Relaxed structures: RuIr3

Films of RuIr3 with (110) faces were cut to different thicknesses. Each has the bulk's composition, and bare surfaces. Indices refer to the conventional cell of the ordered crystal (P4/mmm). On the cubic axes of the simpler crystal in which Ru and Ir aren't told apart, (110) is of the type {100}. The in-plane lattice was held at the bulk's, and all atoms relaxed.

RuIr3 (P4/mmm), relaxed in r2SCAN+SOC:
{"group": "P4/mmm", "cell": {"a": 2.707, "c": 7.663}, "sites": [["Ir", "1b", 0, 0, 0.5], ["Ir", "2h", 0.5, 0.5, 0.2467], ["Ru", "1a", 0, 0, 0]]}

The (110) surface of RuIr3 (P4/mmm), 3.8 Å film, relaxed in r2SCAN:
8
Lattice="7.6575 0 0 0 3.828 0 0 0 14.907" pbc="T T F"
Ir 1.914 0 6.606
Ir 5.744 0 6.606
Ru 0 1.914 6.626
Ir 3.829 1.914 6.564
Ru 0 0 8.281
Ir 3.829 0 8.343
Ir 1.914 1.914 8.301
Ir 5.744 1.914 8.301

The (110) surface of RuIr3 (P4/mmm), 3.8 Å film, relaxed in PBEsol:
8
Lattice="7.6252 0 0 0 3.8139 0 0 0 14.907" pbc="T T F"
Ir 1.904 0 6.603
Ir 5.721 0 6.603
Ru 0 1.907 6.63
Ir 3.813 1.907 6.569
Ru 0 0 8.277
Ir 3.813 0 8.338
Ir 1.904 1.907 8.304
Ir 5.721 1.907 8.304

The (110) surface of RuIr3 (P4/mmm), 3.8 Å film, relaxed in r2SCAN+SOC:
8
Lattice="7.6626 0 0 0 3.8291 0 0 0 14.907" pbc="T T F"
Ir 1.913 0 6.605
Ir 5.749 0 6.605
Ru 0 1.915 6.625
Ir 3.831 1.915 6.567
Ru 0 0 8.282
Ir 3.831 0 8.34
Ir 1.913 1.915 8.302
Ir 5.749 1.915 8.302

The (110) surface of RuIr3 (P4/mmm), 5.7 Å film, relaxed in r2SCAN:
12
Lattice="7.6575 0 0 0 3.828 0 0 0 16.814" pbc="T T F"
Ir 1.917 0 6.593
Ir 5.74 0 6.593
Ru 0 1.914 6.581
Ir 3.829 1.914 6.573
Ru 0 0 8.407
Ir 3.829 0 8.407
Ir 1.851 1.914 8.407
Ir 5.807 1.914 8.407
Ir 1.917 0 10.221
Ir 5.74 0 10.221
Ru 0 1.914 10.233
Ir 3.829 1.914 10.241

The (110) surface of RuIr3 (P4/mmm), 5.7 Å film, relaxed in PBEsol:
12
Lattice="7.6252 0 0 0 3.8139 0 0 0 16.814" pbc="T T F"
Ir 1.906 0 6.596
Ir 5.719 0 6.596
Ru 0 1.907 6.586
Ir 3.813 1.907 6.575
Ru 0 0 8.407
Ir 3.813 0 8.407
Ir 1.849 1.907 8.407
Ir 5.776 1.907 8.407
Ir 1.906 0 10.218
Ir 5.719 0 10.218
Ru 0 1.907 10.228
Ir 3.813 1.907 10.239

The (110) surface of RuIr3 (P4/mmm), 5.7 Å film, relaxed in r2SCAN+SOC:
12
Lattice="7.6626 0 0 0 3.8291 0 0 0 16.814" pbc="T T F"
Ir 1.917 0 6.587
Ir 5.745 0 6.587
Ru 0 1.915 6.579
Ir 3.831 1.915 6.57
Ru 0 0 8.407
Ir 3.831 0 8.407
Ir 1.854 1.915 8.407
Ir 5.809 1.915 8.407
Ir 1.917 0 10.227
Ir 5.745 0 10.227
Ru 0 1.915 10.235
Ir 3.831 1.915 10.244

The (110) surface of RuIr3 (P4/mmm), 7.6 Å film, relaxed in r2SCAN:
16
Lattice="7.6575 0 0 0 3.828 0 0 0 18.721" pbc="T T F"
Ir 1.933 0 6.578
Ir 5.725 0 6.578
Ru 0 1.914 6.579
Ir 3.829 1.914 6.565
Ru 0 0 8.284
Ir 3.829 0 8.4
Ir 1.873 1.914 8.375
Ir 5.785 1.914 8.375
Ir 1.873 0 10.346
Ir 5.785 0 10.346
Ir 3.829 1.914 10.321
Ru 0 1.914 10.437
Ru 0 0 12.142
Ir 1.933 1.914 12.143
Ir 5.725 1.914 12.143
Ir 3.829 0 12.156

The (110) surface of RuIr3 (P4/mmm), 7.6 Å film, relaxed in PBEsol:
16
Lattice="7.6252 0 0 0 3.8139 0 0 0 18.721" pbc="T T F"
Ir 1.917 0 6.586
Ir 5.708 0 6.586
Ru 0 1.907 6.591
Ir 3.813 1.907 6.571
Ru 0 0 8.308
Ir 3.813 0 8.4
Ir 1.867 1.907 8.383
Ir 5.758 1.907 8.383
Ir 1.867 0 10.338
Ir 5.758 0 10.338
Ir 3.813 1.907 10.321
Ru 0 1.907 10.413
Ru 0 0 12.13
Ir 1.917 1.907 12.135
Ir 5.708 1.907 12.135
Ir 3.813 0 12.15

The (110) surface of RuIr3 (P4/mmm), 7.6 Å film, relaxed in r2SCAN+SOC:
16
Lattice="7.6626 0 0 0 3.8291 0 0 0 18.721" pbc="T T F"
Ir 1.932 0 6.575
Ir 5.731 0 6.575
Ru 0 1.915 6.574
Ir 3.831 1.915 6.56
Ru 0 0 8.289
Ir 3.831 0 8.395
Ir 1.873 1.915 8.374
Ir 5.789 1.915 8.374
Ir 1.873 0 10.347
Ir 5.789 0 10.347
Ir 3.831 1.915 10.326
Ru 0 1.915 10.432
Ru 0 0 12.147
Ir 1.932 1.915 12.146
Ir 5.731 1.915 12.146
Ir 3.831 0 12.161

The (110) surface of RuIr3 (P4/mmm), 9.5 Å film, relaxed in r2SCAN:
20
Lattice="7.6575 0 0 0 3.828 0 0 0 20.628" pbc="T T F"
Ir 1.917 0 6.581
Ir 5.741 0 6.581
Ru 0 1.914 6.58
Ir 3.829 1.914 6.558
Ru 0 0 8.351
Ir 3.829 0 8.385
Ir 1.873 1.914 8.381
Ir 5.785 1.914 8.381
Ir 1.896 0 10.314
Ir 5.761 0 10.314
Ru 0 1.914 10.314
Ir 3.829 1.914 10.314
Ir 3.829 0 12.243
Ir 1.873 1.914 12.247
Ir 5.785 1.914 12.247
Ru 0 0 12.277
Ir 1.917 0 14.047
Ir 5.741 0 14.047
Ru 0 1.914 14.048
Ir 3.829 1.914 14.07

The (110) surface of RuIr3 (P4/mmm), 9.5 Å film, relaxed in PBEsol:
20
Lattice="7.6252 0 0 0 3.8139 0 0 0 20.628" pbc="T T F"
Ir 1.905 0 6.592
Ir 5.72 0 6.592
Ru 0 1.907 6.593
Ir 3.813 1.907 6.569
Ru 0 0 8.362
Ir 3.813 0 8.391
Ir 1.867 1.907 8.388
Ir 5.758 1.907 8.388
Ir 1.887 0 10.314
Ir 5.738 0 10.314
Ru 0 1.907 10.314
Ir 3.813 1.907 10.314
Ir 3.813 0 12.237
Ir 1.867 1.907 12.24
Ir 5.758 1.907 12.24
Ru 0 0 12.266
Ir 1.905 0 14.036
Ir 5.72 0 14.036
Ru 0 1.907 14.035
Ir 3.813 1.907 14.059

The (110) surface of RuIr3 (P4/mmm), 9.5 Å film, relaxed in r2SCAN+SOC:
20
Lattice="7.6626 0 0 0 3.8291 0 0 0 20.628" pbc="T T F"
Ir 1.917 0 6.579
Ir 5.745 0 6.579
Ru 0 1.915 6.575
Ir 3.831 1.915 6.553
Ru 0 0 8.349
Ir 3.831 0 8.383
Ir 1.874 1.915 8.381
Ir 5.789 1.915 8.381
Ir 1.896 0 10.314
Ir 5.767 0 10.314
Ru 0 1.915 10.314
Ir 3.831 1.915 10.314
Ir 3.831 0 12.245
Ir 1.874 1.915 12.247
Ir 5.789 1.915 12.247
Ru 0 0 12.279
Ir 1.917 0 14.049
Ir 5.745 0 14.049
Ru 0 1.915 14.053
Ir 3.831 1.915 14.075
